Relaxed structures: CaPd2As2

In CaPd2As2, every Ca atom was replaced by Sr or Ba. Each began in the structure of CaPd2As2, and the atoms and the lattice relaxed within its symmetry.

BaPd2As2 (I4/mmm), relaxed in PBE (VASP):
{"group": "I4/mmm", "cell": {"a": 4.523, "c": 10.642}, "sites": [["As", "4e", 0, 0, 0.3684], ["Ba", "2a", 0, 0, 0], ["Pd", "4d", 0, 0.5, 0.25]]}

BaPd2As2 (I4/mmm), held on the lattice of CaPd2As2, relaxed in PBE (VASP):
{"group": "I4/mmm", "cell": {"a": 4.357, "c": 10.258}, "sites": [["As", "4e", 0, 0, 0.3759], ["Ba", "2a", 0, 0, 0], ["Pd", "4d", 0, 0.5, 0.25]]}
